Trigonal V2Os from first principles

V2Os was modelled from Nb2Ru (P-3m1) by replacing Ru by Os, then replacing Nb by V.

r2SCAN: meta-GGA DFT (our DFT code), gave the structure
HSE06: hybrid DFT (our DFT code), relaxed for itself
PBEsol: plane-wave DFT (our DFT code), relaxed for itself
RPA@r2SCAN: random-phase approximation (VASP), at the r2SCAN geometry

Computing times, on virtual CPUs of a shared AMD EPYC server
Method | k-points | One run
r2SCAN (our DFT code) | 9×9×7 | 25 s on 1 CPU
PBEsol (our DFT code) | 9×9×7 | 20 s on 1 CPU
r2SCAN+SOC (VASP) | 9×9×7 | not given
SCAN (VASP) | 9×9×7 | not given
r2SCAN-L (VASP) | 9×9×7 | not given
HSE06 (our DFT code) | 7×7×6 | 49 s on 2 CPUs
RPA@r2SCAN (VASP) | n/a | not given
One run is the wall time to compute the 6-atom cell from scratch, at fixed geometry with those k-points, plus any analysis of its bands, orbitals and charges, which differs between methods. The RPA's time for a cell covers about twenty starts of its program, on the primitive cell and several k-meshes, which count as one run.

The RPA's numerical error is about 5 meV per atom in a crystal with a clear gap and 15 in one without, or at times three times that, so it doesn't resolve smaller differences. HSE06 tends to make a metal's bands too wide and its moments too large, so a GGA is often nearer to measurement. The density of states is a broadened average over interpolated bands, and can be 20% or more from the value at the Fermi level itself.

Property | Method and value
Formation energy (eV/atom) | r2SCAN gives −0.436, HSE06 gives −0.519, PBEsol gives −0.359, RPA@r2SCAN gives −0.365
Volume per atom (Å³) | r2SCAN gives 13.34, HSE06 gives 13.17, PBEsol gives 13.13
Bulk modulus (GPa) | HSE06 gives 298, PBEsol gives 284
Density of states at E_F (states/eV per atom) | r2SCAN gives 0.51, HSE06 gives 0.33, PBEsol gives 0.57
Shear modulus (GPa) | HSE06 gives 155, PBEsol gives 134
Debye temperature from elasticity (K) | HSE06 gives 499, PBEsol gives 465

It has no band gap in r2SCAN, and the states at the Fermi level are mainly V d. It has none in HSE06 either. The machine-learned potential SevenNet-l3i5 disagrees on the shear modulus, giving 70 GPa.

At 0 K, r2SCAN finds no imaginary vibration at the zone centre.

{"space_group": "P-3m1 (No. 164)", "abc_angstrom": [4.226, 4.226, 5.178], "angles": [90, 90, 120], "sites": [["V", "1a", 0, 0, 0], ["V", "1b", 0, 0, 0.5], ["V", "2d", 0.3333, 0.6667, 0.1604], ["Os", "2d", 0.6667, 0.3333, 0.3318]]}